Computed properties of Li4AuBr5 (R3m)

This crystal was built from Li4CuBr5 (R3m) by replacing Cu by Au.

Structure relaxed by r2SCAN in our DFT code. Also run on that structure: the hybrid HSE06 (our DFT code). Relaxed separately: PBEsol (our DFT code).

Computing times, on virtual CPUs of a shared AMD EPYC server
Method | k-points | One run
r2SCAN (our DFT code) | 7×7×7 | 97 s on 1 CPU
PBEsol (our DFT code) | 7×7×7 | 64 s on 1 CPU
r2SCAN+D4 (VASP) | 7×7×7 | not given
TASK (VASP) | 7×7×7 | not given
HSE06 (our DFT code) | 4×4×4 | 74 s on 2 CPUs
B3PW91 (VASP) | 4×4×4 | not given
One run is the wall time to compute the 10-atom cell from scratch, at fixed geometry with those k-points, plus any analysis of its bands, orbitals and charges, which differs between methods.

A machine-learned potential finds that this structure, once disturbed, distorts and gains at least 26 meV per atom. The formation energy's elemental references include the Br2 molecule.

The crystal is trigonal (R3m). Its primitive cell in POSCAR format:
Li4AuBr5
1.0
-4.1709 0 0
2.0855 -3.6121 0
2.0855 1.204 17.178
Li Au Br
4 1 5
Direct
0.0034 0.0017 0.0051
0.5979 0.799 0.3969
0.2068 0.6034 0.8103
0.8004 0.4002 0.2007
0.3933 0.1966 0.5899
0.9056 0.9528 0.8583
0.4997 0.7499 0.2496
0.1086 0.5543 0.6629
0.7026 0.3513 0.0539
0.2933 0.1466 0.4399

Property | r2SCAN | HSE06 | PBEsol
Band gap (eV) | 1.71 | 2.58 | 1.09
Formation energy (eV/atom) | −1.448 | n/a | −1.294
Volume per atom (Å³) | 25.88 | n/a | 25.36
Harmonic-mean electron mass (m_e) | 0.502 | n/a | 0.354
Harmonic-mean hole mass (m_e) | 1.45 | n/a | 0.86
Long-wavelength refractive index | 1.78 | n/a | n/a

In r2SCAN the gap is direct; the valence edge is mainly Br p and Au d. TASK in the program VASP disagrees on the harmonic-mean electron mass, giving 0.683 m_e.

At 0 K, r2SCAN finds it unstable, with imaginary vibration at the zone centre (down to 34i cm⁻¹).